Relaxed structures: SnGe

Films of SnGe with (10-10) faces were cut to different thicknesses. Each has the bulk's composition, and bare surfaces. The in-plane lattice was held at the bulk's, and all atoms relaxed.

The (10-10) surface of SnGe (P63/mmc), 7.1 Å film, relaxed in PBE (GPAW):
8
Lattice="4.1055 0 0 0 6.8586 0 0 0 18.9256" pbc="T T F"
Ge 0 1.715 6.548
Sn 2.053 0.178 7.9
Sn 2.053 3.251 7.9
Ge 0 5.144 8.56
Ge 2.053 1.715 10.366
Sn 0 3.607 11.026
Sn 0 6.68 11.026
Ge 2.053 5.144 12.378

The (10-10) surface of SnGe (P63/mmc), 10.7 Å film, relaxed in PBE (GPAW):
12
Lattice="4.1055 0 0 0 6.8586 0 0 0 22.481" pbc="T T F"
Ge 0 1.715 6.53
Sn 2.053 0.103 7.805
Sn 2.053 3.326 7.805
Ge 0 5.144 8.786
Ge 2.053 1.715 10.164
Sn 0 0 11.24
Sn 0 3.429 11.24
Ge 2.053 5.144 12.317
Ge 0 1.715 13.695
Sn 2.053 3.532 14.676
Sn 2.053 6.755 14.676
Ge 0 5.144 15.951

The (10-10) surface of SnGe (P63/mmc), 14.2 Å film, relaxed in PBE (GPAW):
16
Lattice="4.1055 0 0 0 6.8586 0 0 0 26.0364" pbc="T T F"
Ge 0 1.715 6.558
Sn 2.053 0.089 7.802
Sn 2.053 3.34 7.802
Ge 0 5.144 8.799
Ge 2.053 1.715 10.141
Sn 0 0 11.269
Sn 0 3.429 11.269
Ge 2.053 5.144 12.396
Ge 0 1.715 13.64
Sn 2.053 0 14.768
Sn 2.053 3.429 14.768
Ge 0 5.144 15.896
Ge 2.053 1.715 17.238
Sn 0 3.519 18.234
Sn 0 6.769 18.234
Ge 2.053 5.144 19.478

The (10-10) surface of SnGe (P63/mmc), 17.8 Å film, relaxed in PBE (GPAW):
20
Lattice="4.1055 0 0 0 6.8586 0 0 0 29.5917" pbc="T T F"
Ge 0 1.715 6.766
Sn 2.053 0.003 7.801
Sn 2.053 3.426 7.801
Ge 0 5.144 8.917
Ge 2.053 1.715 10.067
Sn 0 0.004 11.298
Sn 0 3.425 11.298
Ge 2.053 5.144 12.401
Ge 0 1.715 13.632
Sn 2.053 0 14.796
Sn 2.053 3.429 14.796
Ge 0 5.144 15.96
Ge 2.053 1.715 17.191
Sn 0 3.433 18.294
Sn 0 6.854 18.294
Ge 2.053 5.144 19.525
Ge 0 1.715 20.675
Sn 2.053 3.433 21.791
Sn 2.053 6.855 21.791
Ge 0 5.144 22.826
